Relaxed structures: Cd7Se5Te2

In Cd7Se5Te2, one Cd atom in 21 (site 7 of 7) was replaced by Li, In or Hg. All runs used one cell of 42 atoms, in which the atoms and the lattice relaxed.

Cd7Se5Te2 (R3m), relaxed in r2SCAN+D3(BJ)-ATM:
{"group": "R3m", "cell": {"a": 4.404, "c": 75.492}, "sites": [["Cd", "3a", 0, 0, 0.1428], ["Cd", "3a", 0, 0, 0.2865], ["Cd", "3a", 0, 0, 0.4304], ["Cd", "3a", 0, 0, 0.5741], ["Cd", "3a", 0, 0, 0.7117], ["Cd", "3a", 0, 0, 0.8555], ["Cd", "3a", 0, 0, 0.9991], ["Se", "3a", 0, 0, 0.0341], ["Se", "3a", 0, 0, 0.1779], ["Se", "3a", 0, 0, 0.3216], ["Se", "3a", 0, 0, 0.4653], ["Se", "3a", 0, 0, 0.609], ["Te", "3a", 0, 0, 0.7491], ["Te", "3a", 0, 0, 0.8928]]}

Li substituting for Cd (site 7 of 7) in Cd7Se5Te2 (R3m), 1 in 21, relaxed in r2SCAN:
42
Lattice="-0.0008 -7.6097 0.0002 -6.589 3.8042 -0.0005 2.1949 -1.2672 -25.3902" pbc="T T T"
Cd -4.395 -5.067 -25.353
Cd -0.007 -5.075 -25.353
Cd -2.193 -1.27 -25.353
Se 0.047 -5.044 -22.738
Se -2.248 -1.239 -22.739
Se -4.394 2.48 -22.739
Cd -2.199 -3.804 -22.102
Li -4.395 0.001 -22.099
Cd -0.002 0.001 -22.102
Te -2.197 -3.805 -19.153
Te -4.394 0 -19.238
Te -0.001 0 -19.153
Cd 0.037 -2.558 -18.02
Cd -4.395 -2.491 -18.02
Cd -2.237 1.247 -18.02
Se -2.196 -6.341 -15.358
Se -4.393 -2.538 -15.358
Se -0.001 -2.536 -15.358
Cd 0.001 -5.072 -14.536
Cd -2.198 -1.268 -14.536
Cd -4.393 2.535 -14.537
Se -0.001 -5.073 -11.86
Se -2.197 -1.268 -11.86
Se -4.393 2.537 -11.86
Cd -2.197 -3.805 -11.025
Cd -4.394 0 -11.026
Cd -0.001 0 -11.025
Te -2.197 -3.805 -8.177
Te -4.393 0 -8.177
Te 0 0 -8.177
Cd -4.394 -2.536 -6.993
Cd -0.001 -2.536 -6.992
Cd -2.197 1.268 -6.993
Se -4.393 -2.537 -4.381
Se 0 -2.537 -4.381
Se -2.196 1.268 -4.381
Cd -0.001 -5.073 -3.487
Cd -2.197 -1.268 -3.487
Cd -4.393 2.536 -3.487
Se -0.001 -5.071 -0.868
Se -2.195 -1.269 -0.869
Se -4.395 2.535 -0.869

Li substituting for Cd (site 7 of 7) in Cd7Se5Te2 (R3m), 1 in 21, relaxed in PBEsol:
42
Lattice="-0.0003 -7.5412 0.0003 -6.5304 3.7704 -0.0007 2.1749 -1.2557 -25.1382" pbc="T T T"
Cd -4.355 -5.017 -25.095
Cd -0.009 -5.032 -25.095
Cd -2.17 -1.261 -25.095
Se 0.049 -4.998 -22.5
Se -2.229 -1.227 -22.5
Se -4.355 2.456 -22.501
Cd -2.178 -3.77 -21.867
Li -4.355 0.001 -21.887
Cd -0.001 0.001 -21.867
Te -4.356 0.001 -19.073
Te -2.179 -3.769 -18.967
Te -0.002 0.001 -18.967
Cd -4.357 -2.462 -17.852
Cd 0.04 -2.537 -17.852
Cd -2.223 1.234 -17.852
Se -4.355 -2.513 -15.215
Se -0.002 -2.513 -15.215
Se -2.178 1.258 -15.215
Cd -0.001 -5.026 -14.399
Cd -2.179 -1.255 -14.399
Cd -4.355 2.514 -14.399
Se -0.002 -5.027 -11.744
Se -2.178 -1.256 -11.745
Se -4.355 2.515 -11.745
Cd -2.179 -3.77 -10.915
Cd -4.355 0.001 -10.917
Cd -0.002 0.001 -10.915
Te -2.177 -3.77 -8.096
Te -4.354 0 -8.098
Te 0 0 -8.096
Cd -4.354 -2.513 -6.924
Cd 0 -2.514 -6.924
Cd -2.178 1.257 -6.924
Se -4.353 -2.514 -4.334
Se 0.001 -2.514 -4.334
Se -2.176 1.256 -4.334
Cd 0 -5.028 -3.451
Cd -2.176 -1.257 -3.451
Cd -4.353 2.513 -3.451
Se 0.001 -5.024 -0.851
Se -2.172 -1.26 -0.852
Se -4.357 2.511 -0.852

Li substituting for Cd (site 7 of 7) in Cd7Se5Te2 (R3m), 1 in 21, relaxed in r2SCAN+D3(BJ)-ATM:
42
Lattice="-0.0008 -7.5737 0.0003 -6.5579 3.7862 -0.0006 2.1843 -1.2611 -25.2727" pbc="T T T"
Cd -4.375 -5.044 -25.229
Cd -0.006 -5.05 -25.229
Cd -2.185 -1.263 -25.229
Se 0.055 -5.015 -22.623
Se -2.246 -1.228 -22.623
Se -4.374 2.459 -22.623
Cd -2.189 -3.786 -21.997
Li -4.375 0.001 -22
Cd -0.002 0.001 -21.997
Te -4.373 0 -19.173
Te -2.187 -3.787 -19.068
Te -0.001 0 -19.068
Cd -4.374 -2.473 -17.942
Cd 0.041 -2.549 -17.941
Cd -2.232 1.238 -17.942
Se -4.372 -2.525 -15.292
Se 0 -2.525 -15.291
Se -2.186 1.262 -15.292
Cd 0 -5.049 -14.473
Cd -2.187 -1.262 -14.474
Cd -4.372 2.523 -14.474
Se -0.001 -5.049 -11.809
Se -2.186 -1.263 -11.809
Se -4.372 2.525 -11.809
Cd -2.187 -3.787 -10.976
Cd -4.373 0 -10.979
Cd 0 0 -10.976
Te -2.186 -3.787 -8.142
Te -4.373 0 -8.144
Te 0 0 -8.142
Cd -4.373 -2.524 -6.959
Cd -0.001 -2.524 -6.957
Cd -2.187 1.262 -6.959
Se -4.373 -2.525 -4.358
Se -0.001 -2.524 -4.356
Se -2.186 1.262 -4.358
Cd -4.373 -5.049 -3.467
Cd -0.001 -5.05 -3.467
Cd -2.187 -1.262 -3.467
Se -0.001 -5.048 -0.858
Se -2.186 -1.262 -0.858
Se -4.373 2.524 -0.859

In substituting for Cd (site 7 of 7) in Cd7Se5Te2 (R3m), 1 in 21, spin-polarized, relaxed in r2SCAN:
42
Lattice="-0.0001 -7.6877 0.0001 -6.6576 3.8438 -0.0001 2.2188 -1.281 -25.3079" pbc="T T T"
Se -4.439 -5.076 -22.741
Se -0.043 -5.149 -22.741
Se -2.178 -1.305 -22.741
Cd -2.22 -3.843 -21.863
In -4.439 0 -21.911
Cd -0.001 0 -21.863
Te -2.219 -3.844 -19.035
Te -4.438 0 -19.003
Te 0 0 -19.035
Cd -2.201 -6.396 -17.9
Cd -4.438 -2.583 -17.9
Cd -0.018 -2.552 -17.9
Se -2.219 -6.406 -15.265
Se -4.439 -2.564 -15.265
Se -0.001 -2.562 -15.265
Cd 0 -5.125 -14.441
Cd -2.22 -1.281 -14.441
Cd -4.439 2.562 -14.441
Se 0 -5.125 -11.787
Se -2.219 -1.281 -11.787
Se -4.439 2.562 -11.787
Cd -2.22 -3.844 -10.969
Cd -4.438 0 -10.968
Cd 0 0.001 -10.969
Te 0 -7.686 -8.13
Te -2.221 -3.845 -8.13
Te -4.437 -0.001 -8.13
Cd -4.439 -2.563 -7.034
Cd 0 -2.562 -7.041
Cd -2.219 1.281 -7.034
Se -4.439 -2.563 -4.378
Se 0 -2.562 -4.385
Se -2.219 1.281 -4.378
Cd 0 -5.123 -3.588
Cd -2.218 -1.282 -3.588
Cd -4.44 2.561 -3.588
Se 0 -5.117 -0.909
Se -2.213 -1.285 -0.909
Se -4.445 2.559 -0.909
Cd 0 -7.679 -0.125
Cd -2.227 -3.848 -0.125
Cd -4.431 -0.004 -0.125

In substituting for Cd (site 7 of 7) in Cd7Se5Te2 (R3m), 1 in 21, spin-polarized, relaxed in PBEsol:
42
Lattice="-0.0005 -7.6184 0.0001 -6.5971 3.8088 -0.0002 2.1983 -1.2692 -25.0734" pbc="T T T"
Se -4.4 -5.051 -22.52
Se -0.025 -5.092 -22.52
Se -2.178 -1.282 -22.52
Cd -2.201 -3.808 -21.651
In -4.4 0.001 -21.69
Cd -0.002 0.001 -21.651
Te -2.199 -3.81 -18.86
Te 0.001 0 -18.86
Te -4.397 -0.001 -18.836
Cd -2.178 -6.337 -17.731
Cd -4.398 -2.564 -17.731
Cd -0.02 -2.528 -17.732
Se -4.398 -2.537 -15.127
Se 0.003 -2.541 -15.128
Se -2.201 1.268 -15.127
Cd -4.398 -5.077 -14.312
Cd -0.002 -5.08 -14.312
Cd -2.196 -1.272 -14.312
Se 0 -5.079 -11.68
Se -2.199 -1.27 -11.68
Se -4.398 2.539 -11.68
Cd -2.199 -3.809 -10.866
Cd -4.398 0 -10.867
Cd 0 0 -10.866
Te -2.2 -3.809 -8.056
Te -4.398 0 -8.056
Te 0 0 -8.056
Cd -4.399 -2.539 -6.971
Cd 0 -2.539 -6.972
Cd -2.199 1.27 -6.971
Se -4.399 -2.54 -4.337
Se -0.001 -2.539 -4.338
Se -2.199 1.27 -4.337
Cd -0.001 -5.078 -3.559
Cd -2.2 -1.27 -3.559
Cd -4.399 2.539 -3.559
Se -0.001 -5.078 -0.896
Se -2.199 -1.27 -0.896
Se -4.4 2.539 -0.897
Cd -2.2 -3.809 -0.137
Cd -4.399 0 -0.137
Cd -0.001 0.001 -0.137

In substituting for Cd (site 7 of 7) in Cd7Se5Te2 (R3m), 1 in 21, spin-polarized, relaxed in r2SCAN+D3(BJ)-ATM:
42
Lattice="-0.0001 -7.6539 0.0001 -6.6283 3.8269 -0.0002 2.209 -1.2753 -25.1967" pbc="T T T"
Se -4.42 -5.055 -22.641
Se -0.041 -5.126 -22.641
Se -2.17 -1.298 -22.641
Cd -2.211 -3.826 -21.768
In -4.42 0.001 -21.815
Cd -0.001 0.001 -21.768
Te -2.209 -3.827 -18.953
Te 0 0 -18.953
Te -4.418 0 -18.921
Cd -2.191 -6.368 -17.819
Cd -4.419 -2.572 -17.819
Cd -0.018 -2.541 -17.82
Se -2.209 -6.378 -15.195
Se -4.419 -2.552 -15.195
Se -0.001 -2.551 -15.195
Cd 0.001 -5.102 -14.377
Cd -2.21 -1.275 -14.378
Cd -4.419 2.551 -14.378
Se 0 -5.102 -11.734
Se -2.21 -1.276 -11.734
Se -4.419 2.551 -11.734
Cd -2.21 -3.827 -10.922
Cd -4.419 0 -10.92
Cd 0 0.001 -10.922
Te 0 -7.652 -8.096
Te -2.211 -3.828 -8.096
Te -4.418 -0.001 -8.095
Cd -4.419 -2.552 -7.002
Cd 0 -2.551 -7.009
Cd -2.209 1.276 -7.002
Se -4.419 -2.551 -4.357
Se 0 -2.551 -4.364
Se -2.21 1.276 -4.357
Cd 0 -5.1 -3.574
Cd -2.208 -1.277 -3.574
Cd -4.421 2.55 -3.574
Se 0 -5.095 -0.905
Se -2.204 -1.279 -0.905
Se -4.425 2.548 -0.905
Cd 0 -7.646 -0.128
Cd -2.217 -3.831 -0.128
Cd -4.412 -0.004 -0.128

Hg substituting for Cd (site 7 of 7) in Cd7Se5Te2 (R3m), 1 in 21, relaxed in r2SCAN:
42
Lattice="0 -7.6649 -0.0001 -6.6381 3.8325 0.0001 2.213 -1.2777 -25.2808" pbc="T T T"
Se -4.425 -5.102 -22.699
Se -0.007 -5.114 -22.699
Se -2.205 -1.282 -22.698
Cd -2.212 -3.833 -21.875
Cd 0 0 -21.875
Hg -4.425 0 -21.801
Te -2.212 -3.833 -19.039
Te -4.425 0 -18.986
Te 0 0 -19.039
Cd -2.195 -6.378 -17.918
Cd -4.425 -2.575 -17.918
Cd -0.017 -2.545 -17.917
Se -2.211 -6.387 -15.27
Se -4.425 -2.557 -15.27
Se -0.001 -2.554 -15.269
Cd 0.001 -5.11 -14.449
Cd -2.213 -1.277 -14.449
Cd -4.425 2.554 -14.449
Se 0.001 -5.11 -11.79
Se -2.213 -1.277 -11.79
Se -4.425 2.554 -11.79
Cd -2.212 -3.833 -10.96
Cd -4.425 0 -10.958
Cd 0 0 -10.96
Te -2.212 -3.832 -8.129
Te -4.425 0 -8.128
Te 0 0 -8.129
Cd -4.425 -2.555 -7.022
Cd 0 -2.555 -7.021
Cd -2.212 1.278 -7.022
Se -4.425 -2.555 -4.375
Se 0 -2.555 -4.374
Se -2.213 1.278 -4.375
Cd 0 -5.11 -3.554
Cd -2.213 -1.277 -3.554
Cd -4.425 2.555 -3.554
Se -4.423 -5.109 -0.895
Se 0 -5.112 -0.895
Se -2.215 -1.276 -0.895
Cd -2.208 -3.829 -0.076
Cd -4.431 0.003 -0.076
Cd 0 -0.006 -0.076

Hg substituting for Cd (site 7 of 7) in Cd7Se5Te2 (R3m), 1 in 21, relaxed in PBEsol:
42
Lattice="0.0005 -7.5914 0 -6.5751 3.7961 0 2.1916 -1.2653 -25.0959" pbc="T T T"
Se -4.384 -5.052 -22.532
Se -0.008 -5.065 -22.532
Se -2.185 -1.269 -22.532
Cd -2.192 -3.795 -21.717
Hg -4.384 0.001 -21.667
Cd -0.001 0 -21.717
Te -2.191 -3.796 -18.901
Te -4.383 0 -18.861
Te 0 0 -18.901
Cd -2.179 -6.32 -17.779
Cd -4.382 -2.544 -17.779
Cd -0.011 -2.524 -17.779
Se -2.19 -6.325 -15.158
Se -4.383 -2.531 -15.158
Se -0.001 -2.53 -15.158
Cd 0.001 -5.061 -14.341
Cd -2.192 -1.265 -14.341
Cd -4.383 2.53 -14.341
Se 0.001 -5.061 -11.702
Se -2.192 -1.265 -11.702
Se -4.384 2.53 -11.702
Cd -2.191 -3.796 -10.882
Cd -4.383 0 -10.88
Cd 0 0 -10.882
Te -2.191 -3.796 -8.073
Te -4.383 0 -8.072
Te 0 0 -8.073
Cd -4.383 -2.531 -6.962
Cd 0 -2.53 -6.962
Cd -2.191 1.265 -6.962
Se -4.383 -2.53 -4.344
Se 0 -2.53 -4.344
Se -2.192 1.265 -4.344
Cd 0.001 -5.061 -3.525
Cd -2.191 -1.265 -3.525
Cd -4.383 2.531 -3.525
Se -4.382 -5.06 -0.889
Se 0 -5.062 -0.889
Se -2.193 -1.264 -0.889
Cd -2.189 -3.794 -0.076
Cd -4.386 0.002 -0.076
Cd 0 -0.003 -0.076

Hg substituting for Cd (site 7 of 7) in Cd7Se5Te2 (R3m), 1 in 21, relaxed in r2SCAN+D3(BJ)-ATM:
42
Lattice="0.0001 -7.6305 -0.0001 -6.6083 3.8153 0.0001 2.2031 -1.272 -25.1702" pbc="T T T"
Se -4.405 -5.08 -22.599
Se -0.006 -5.091 -22.599
Se -2.196 -1.276 -22.599
Cd -2.203 -3.815 -21.781
Cd 0 0 -21.781
Hg -4.405 0 -21.706
Te -2.202 -3.815 -18.959
Te 0 0 -18.959
Te -4.405 0 -18.903
Cd -2.185 -6.349 -17.837
Cd -4.405 -2.564 -17.837
Cd -0.017 -2.534 -17.837
Se -2.201 -6.358 -15.201
Se -4.405 -2.545 -15.201
Se -0.001 -2.543 -15.201
Cd 0.001 -5.087 -14.387
Cd -2.203 -1.271 -14.386
Cd -4.405 2.542 -14.386
Se 0.001 -5.087 -11.738
Se -2.203 -1.272 -11.738
Se -4.405 2.543 -11.738
Cd -2.202 -3.815 -10.913
Cd -4.405 0 -10.911
Cd 0 0 -10.913
Te -2.203 -3.815 -8.095
Te -4.406 0 -8.094
Te 0 0 -8.095
Cd -4.405 -2.544 -6.989
Cd 0 -2.543 -6.988
Cd -2.202 1.272 -6.989
Se -4.405 -2.544 -4.354
Se 0 -2.544 -4.352
Se -2.203 1.272 -4.354
Cd 0 -5.087 -3.539
Cd -2.203 -1.272 -3.539
Cd -4.405 2.544 -3.539
Se -4.403 -5.085 -0.891
Se 0 -5.09 -0.891
Se -2.206 -1.27 -0.891
Cd -2.197 -3.812 -0.077
Cd -4.411 0.003 -0.077
Cd 0 -0.007 -0.077
